Relaxed structures: Sr2HfMnO6

A uniaxial stress strained Sr2HfMnO6 along [100]. Positive strain is tensile. The atoms and the rest of the lattice relaxed, so that the only stress is the imposed one.

Sr2HfMnO6 (P4/mmm), +1.5% uniaxial strain along [100], spin-polarized, not the ground state, relaxed in PBEsol (VASP):
{"group": "Pmmm", "cell": {"a": 3.978, "b": 4.048, "c": 7.774}, "sites": [["Hf", "1d", 0.5, 0, 0.5], ["Mn", "1b", 0.5, 0, 0], ["O", "1a", 0, 0, 0], ["O", "1c", 0, 0, 0.5], ["O", "1f", 0.5, 0.5, 0], ["O", "1h", 0.5, 0.5, 0.5], ["O", "2s", 0.5, 0, 0.2353], ["Sr", "2r", 0, 0.5, 0.2329]]}

Sr2HfMnO6 (P4/mmm), +3% uniaxial strain along [100], spin-polarized, not the ground state, relaxed in PBEsol (VASP):
{"group": "Pmmm", "cell": {"a": 3.967, "b": 4.108, "c": 7.754}, "sites": [["Hf", "1d", 0.5, 0, 0.5], ["Mn", "1b", 0.5, 0, 0], ["O", "1a", 0, 0, 0], ["O", "1c", 0, 0, 0.5], ["O", "1f", 0.5, 0.5, 0], ["O", "1h", 0.5, 0.5, 0.5], ["O", "2s", 0.5, 0, 0.2354], ["Sr", "2r", 0, 0.5, 0.2328]]}

Sr2HfMnO6 (P4/mmm), +4.5% uniaxial strain along [100], spin-polarized, not the ground state, relaxed in PBEsol (VASP):
{"group": "Pmmm", "cell": {"a": 3.957, "b": 4.168, "c": 7.735}, "sites": [["Hf", "1d", 0.5, 0, 0.5], ["Mn", "1b", 0.5, 0, 0], ["O", "1a", 0, 0, 0], ["O", "1c", 0, 0, 0.5], ["O", "1f", 0.5, 0.5, 0], ["O", "1h", 0.5, 0.5, 0.5], ["O", "2s", 0.5, 0, 0.2354], ["Sr", "2r", 0, 0.5, 0.2329]]}

Sr2HfMnO6 (P4/mmm), +4.5% uniaxial strain along [100], other dimensions held, spin-polarized, not the ground state, relaxed in PBEsol (VASP):
{"group": "Pmmm", "cell": {"a": 3.988, "b": 4.168, "c": 7.795}, "sites": [["Hf", "1d", 0.5, 0, 0.5], ["Mn", "1b", 0.5, 0, 0], ["O", "1a", 0, 0, 0], ["O", "1c", 0, 0, 0.5], ["O", "1f", 0.5, 0.5, 0], ["O", "1h", 0.5, 0.5, 0.5], ["O", "2s", 0.5, 0, 0.2353], ["Sr", "2r", 0, 0.5, 0.232]]}
